Computed properties of LiMg2NTe (P4/mmm)

This crystal was built from LiCa2NTe (P4/mmm) by replacing Ca by Mg.

VASP relaxed the cell in r2SCAN, with PBE PAW potentials (Li_sv, N, Mg, Te), a 520 eV cutoff, Gaussian smearing of 0.1 eV. That geometry also served for the hybrid HSE06 (VASP).

Computing times, on virtual CPUs of a shared Intel Xeon server
Method | k-points | One run
r2SCAN (VASP) | 8×8×9 | 2.2 min on 1 CPU
revTPSS (VASP) | 8×8×9 | 2.2 min on 1 CPU
HSE06 (VASP) | 5×5×5 | 3 min on 4 CPUs
HSE12 (VASP) | 4×4×4 | 1.7 min on 6 CPUs
One run is the wall time to compute the 5-atom cell from scratch, at fixed geometry with those k-points, plus any analysis of its bands, orbitals and charges, which differs between methods. Semilocal runs correct the energies, forces and stresses of HSE12 (VASP) for a coarse k-mesh, and a single run's time leaves them out.

Spin-orbit coupling is left out of the properties listed below, though the crystal holds Te. For the thermal conductivity, force constants were fitted to randomly displaced supercells, with k-meshes of their own, for the phonons' Boltzmann equation with three-phonon, four-phonon and isotope scattering. The crystal is perfect, ordered and at its 0 K volume, and conduction and scattering by electrons are left out. With r2SCAN or PBEsol, half of about 90 measured crystals came within a fifth and nine in ten within a factor of 2, not counting the softest and most anharmonic, for which no value is given. Heat that tunnels between modes is added, by Wigner's formula. Where no program gave Born charges under r2SCAN, PBEsol's were used, which in eleven tests changed a value by up to 4%. A learned potential lacks long-range dipole forces, and is typically 10 to 25% from DFT.

data_LiMg2NTe
_symmetry_space_group_name_H-M 'P4/mmm'
_symmetry_Int_Tables_number 123
_cell_length_a 4.243
_cell_length_b 4.243
_cell_length_c 4.402
_cell_angle_alpha 90
_cell_angle_beta 90
_cell_angle_gamma 90
loop_
_atom_site_label
_atom_site_fract_x
_atom_site_fract_y
_atom_site_fract_z
Li1 0 0 0
N1 0 0 0.5
Mg1 0 0.5 0.5
Te1 0.5 0.5 0

At 0 K, PBEsol in the program Quantum ESPRESSO finds no imaginary vibration at the zone centre.

Method | Band gap (eV) | Formation energy (eV/atom) | Volume per atom (Å³) | Mean lattice thermal conductivity at 300 K (W/(m K))
r2SCAN | 1.40 | −0.932 | 15.85 | 6.16
HSE06 | 1.81 | n/a | n/a | n/a

In r2SCAN the gap is indirect; the valence edge is mainly N p and Te p; the conduction edge is mainly Mg s and Te s. PBEsol in the program Quantum ESPRESSO disagrees on the band gap, giving 0.91 eV.